Relaxed structures: WMoN2

In WMoN2, one N atom in 16 was replaced by C, O or P. All runs used one cell of 32 atoms, in which the atoms and the lattice relaxed.

C substituting for N in WMoN2 (P63/mmc), 1 in 16, relaxed in PBEsol (Quantum ESPRESSO):
{"group": "P3m1", "cell": {"a": 5.682, "c": 11.366}, "sites": [["C", "1a", 0, 0, 0.3714], ["Mo", "1b", "1/3", "2/3", 0.0007], ["Mo", "1b", "1/3", "2/3", 0.5002], ["Mo", "3d", 0.3285, 0.1643, 0.4983], ["Mo", "3d", 0.3331, 0.1666, 0], ["N", "1a", 0, 0, 0.1301], ["N", "1c", "2/3", "1/3", 0.6328], ["N", "1c", "2/3", "1/3", 0.87], ["N", "3d", 0.0022, 0.5011, 0.13], ["N", "3d", 0.1667, 0.3333, 0.6303], ["N", "3d", 0.1667, 0.3334, 0.8693], ["N", "3d", 0.5004, 0.0007, 0.3701], ["W", "1b", "1/3", "2/3", 0.2505], ["W", "1b", "1/3", "2/3", 0.7499], ["W", "3d", 0.3327, 0.1664, 0.2502], ["W", "3d", 0.3336, 0.1668, 0.7499]]}

O substituting for N in WMoN2 (P63/mmc), 1 in 16, relaxed in PBEsol (Quantum ESPRESSO):
{"group": "P3m1", "cell": {"a": 5.679, "c": 11.405}, "sites": [["Mo", "1b", "1/3", "2/3", 0.4992], ["Mo", "1b", "1/3", "2/3", 0.9977], ["Mo", "3d", 0.333, 0.1665, 0.0005], ["Mo", "3d", 0.3423, 0.1711, 0.5055], ["N", "1a", 0, 0, 0.1302], ["N", "1c", "2/3", "1/3", 0.6278], ["N", "1c", "2/3", "1/3", 0.8692], ["N", "3d", 0.1663, 0.3327, 0.6304], ["N", "3d", 0.1668, 0.3337, 0.8702], ["N", "3d", 0.5005, 0.001, 0.3691], ["N", "3d", 0.5007, 0.0014, 0.1291], ["O", "1a", 0, 0, 0.3643], ["W", "1b", "1/3", "2/3", 0.2493], ["W", "1b", "1/3", "2/3", 0.7498], ["W", "3d", 0.3326, 0.1663, 0.7512], ["W", "3d", 0.3383, 0.1691, 0.2481]]}

P substituting for N in WMoN2 (P63/mmc), 1 in 16, relaxed in PBEsol (Quantum ESPRESSO):
{"group": "P3m1", "cell": {"a": 5.736, "c": 11.458}, "sites": [["Mo", "1b", "1/3", "2/3", 0.5008], ["Mo", "1b", "1/3", "2/3", 0.999], ["Mo", "3d", 0.3342, 0.1671, 0.9994], ["Mo", "3d", 0.3576, 0.1788, 0.5059], ["N", "1a", 0, 0, 0.1268], ["N", "1c", "2/3", "1/3", 0.6412], ["N", "1c", "2/3", "1/3", 0.8705], ["N", "3d", 0.0068, 0.5034, 0.1256], ["N", "3d", 0.1665, 0.3331, 0.869], ["N", "3d", 0.1678, 0.3357, 0.6317], ["N", "3d", 0.5026, 0.0051, 0.366], ["P", "1a", 0, 0, 0.3812], ["W", "1b", "1/3", "2/3", 0.2493], ["W", "1b", "1/3", "2/3", 0.751], ["W", "3d", 0.3322, 0.1661, 0.7523], ["W", "3d", 0.3425, 0.1712, 0.2436]]}
